Relaxed structures: CaLa4Te5

One point defect at a time was put into CaLa4Te5: Te interstitial; C interstitial; N interstitial. The perfect cell has 30 atoms. Its lattice was held, and the atoms relaxed.

CaLa4Te5 (I4/m), relaxed in r2SCAN:
{"group": "I4/m", "cell": {"a": 10.226, "c": 6.476}, "sites": [["Ca", "2a", 0, 0, 0], ["La", "8h", 0.0981, 0.3026, 0.5], ["Te", "2b", 0, 0, 0.5], ["Te", "8h", 0.0988, 0.2924, 0]]}

CaLa4Te5 (I4/m), relaxed in PBEsol:
{"group": "I4/m", "cell": {"a": 10.063, "c": 6.375}, "sites": [["Ca", "2a", 0, 0, 0], ["La", "8h", 0.0978, 0.3026, 0.5], ["Te", "2b", 0, 0, 0.5], ["Te", "8h", 0.0991, 0.2924, 0]]}

CaLa4Te5 (I4/m), relaxed in r2SCAN+D3(BJ)-ATM:
{"group": "I4/m", "cell": {"a": 10.177, "c": 6.445}, "sites": [["Ca", "2a", 0, 0, 0], ["La", "8h", 0.0978, 0.3028, 0.5], ["Te", "2b", 0, 0, 0.5], ["Te", "8h", 0.0989, 0.292, 0]]}

A neutral Te interstitial in CaLa4Te5 (I4/m), 30-atom cell, relaxed in r2SCAN:
31
Lattice="-10.2258 0 0 0 -10.2258 0 5.1129 5.1129 9.7144" pbc="T T T"
Te -9.199 -7.236 0.026
La -1.984 -6.125 0.077
La -4.091 -2.003 0.091
Te -5.069 -5.09 0.216
Te -0.23 -0.141 2.571
Te -6.035 -8.042 3.131
La 0.985 -7.179 3.242
Te -8.094 -4.134 3.22
La -0.987 -3.127 3.187
La -7.127 -1.046 3.16
La -3.075 1.009 3.21
Te -2.1 -6.141 3.266
Ca -5.073 -5.082 3.275
Te -4.074 -2.107 3.298
Te 1.563 0.695 5.056
Te -5.085 -5.133 6.351
La 2.135 -4.003 6.444
Te -0.811 -2.951 6.416
La -6.251 2.001 6.435
La -2.015 -6.017 6.463
La -3.812 -2.077 6.515
Te -3.134 1.116 6.456
Te 3.484 -1.24 6.695
Te 0.951 3.38 6.701
Ca -0.39 0.056 7.006
Ca -5.092 -5.109 9.383
Te 4.09 2.087 9.649
Te 2.091 -4.074 9.676
La -1.013 -3.058 9.65
La -3.096 0.997 9.71
Te -2.098 4.108 9.677

A neutral Te interstitial in CaLa4Te5 (I4/m), 30-atom cell, relaxed in PBEsol:
31
Lattice="-10.0632 0 0 0 -10.0632 0 5.0316 5.0316 9.5631" pbc="T T T"
Te -9.048 -7.115 0.011
La -8.078 -4.042 0.001
La -1.958 -6.017 0.074
La -4.034 -1.975 0.086
Te -4.997 -5.018 0.237
Te -0.217 -0.128 2.539
Te -5.956 -7.915 3.095
La -0.956 -3.079 3.145
La -6.977 -1.045 3.095
La 0.956 -7.038 3.177
Te -2.081 -6.042 3.21
Ca -4.995 -5.001 3.234
Te -7.957 -4.066 3.171
Te -3.985 -2.082 3.241
La -3.037 0.992 3.166
Te 1.544 0.679 4.946
Te -4.999 -5.04 6.248
La 2.103 -3.968 6.344
Te -0.809 -2.911 6.332
La -6.135 1.987 6.344
La -1.986 -5.934 6.355
La -3.778 -2.029 6.397
Te -3.085 1.098 6.361
Te 3.378 -1.211 6.582
Te 0.932 3.283 6.582
Ca -0.359 0.067 6.911
Ca -5.006 -5.021 9.229
Te 2.071 -4.013 9.528
La -0.985 -3.023 9.523
Te 4.026 2.071 9.51
Te -2.069 4.042 9.516

A neutral C interstitial in CaLa4Te5 (I4/m), 30-atom cell, relaxed in r2SCAN:
{"group": "I-4", "cell": {"a": 10.226, "c": 19.429}, "sites": [["C", "2b", 0, 0, 0.5], ["Ca", "2c", 0, 0.5, 0.25], ["Ca", "4f", 0, 0.5, 0.5816], ["La", "8g", 0.0833, 0.8276, 0.4292], ["La", "8g", 0.0904, 0.8096, 0.0855], ["La", "8g", 0.0984, 0.8017, 0.7558], ["Te", "2d", 0, 0.5, 0.75], ["Te", "4f", 0, 0.5, 0.0838], ["Te", "8g", 0.0974, 0.7949, 0.255], ["Te", "8g", 0.1058, 0.7872, 0.9205], ["Te", "8g", 0.1116, 0.7722, 0.5948]]}

A neutral C interstitial in CaLa4Te5 (I4/m), 30-atom cell, relaxed in PBEsol:
{"group": "I-4", "cell": {"a": 10.063, "c": 19.126}, "sites": [["C", "2b", 0, 0, 0.5], ["Ca", "2c", 0, 0.5, 0.25], ["Ca", "4f", 0, 0.5, 0.5818], ["La", "8g", 0.0845, 0.8249, 0.4281], ["La", "8g", 0.092, 0.8077, 0.0857], ["La", "8g", 0.0986, 0.8014, 0.7549], ["Te", "2d", 0, 0.5, 0.75], ["Te", "4f", 0, 0.5, 0.0839], ["Te", "8g", 0.0978, 0.7949, 0.255], ["Te", "8g", 0.1055, 0.7883, 0.9202], ["Te", "8g", 0.1098, 0.774, 0.5937]]}

A neutral N interstitial in CaLa4Te5 (I4/m), 30-atom cell, relaxed in r2SCAN:
{"group": "I-4", "cell": {"a": 10.226, "c": 19.429}, "sites": [["Ca", "2b", 0, 0, 0.5], ["Ca", "4e", 0, 0, 0.1686], ["La", "8g", 0.0827, 0.3295, 0.32], ["La", "8g", 0.0889, 0.3121, 0.6627], ["La", "8g", 0.0968, 0.3044, 0.9925], ["N", "2c", 0, 0.5, 0.25], ["Te", "2a", 0, 0, 0], ["Te", "4e", 0, 0, 0.3337], ["Te", "8g", 0.0987, 0.2935, 0.4934], ["Te", "8g", 0.1073, 0.2854, 0.828], ["Te", "8g", 0.112, 0.2726, 0.1547]]}

A neutral N interstitial in CaLa4Te5 (I4/m), 30-atom cell, relaxed in PBEsol:
{"group": "I-4", "cell": {"a": 10.063, "c": 19.126}, "sites": [["Ca", "2b", 0, 0, 0.5], ["Ca", "4e", 0, 0, 0.1686], ["La", "8g", 0.0835, 0.3274, 0.3207], ["La", "8g", 0.0901, 0.3096, 0.6633], ["La", "8g", 0.0978, 0.3024, 0.9934], ["N", "2c", 0, 0.5, 0.25], ["Te", "2a", 0, 0, 0], ["Te", "4e", 0, 0, 0.334], ["Te", "8g", 0.0982, 0.2945, 0.4937], ["Te", "8g", 0.1067, 0.2866, 0.8286], ["Te", "8g", 0.1108, 0.2734, 0.1554]]}

A neutral N interstitial in CaLa4Te5 (I4/m), 30-atom cell, relaxed in r2SCAN+D3(BJ)-ATM:
{"group": "I-4", "cell": {"a": 10.177, "c": 19.336}, "sites": [["Ca", "2b", 0, 0, 0.5], ["Ca", "4e", 0, 0, 0.1685], ["La", "8g", 0.0829, 0.3287, 0.3202], ["La", "8g", 0.0889, 0.3122, 0.6624], ["La", "8g", 0.0965, 0.3048, 0.9924], ["N", "2c", 0, 0.5, 0.25], ["Te", "2a", 0, 0, 0], ["Te", "4e", 0, 0, 0.3338], ["Te", "8g", 0.099, 0.2929, 0.4931], ["Te", "8g", 0.1075, 0.2851, 0.8277], ["Te", "8g", 0.1119, 0.2725, 0.1547]]}
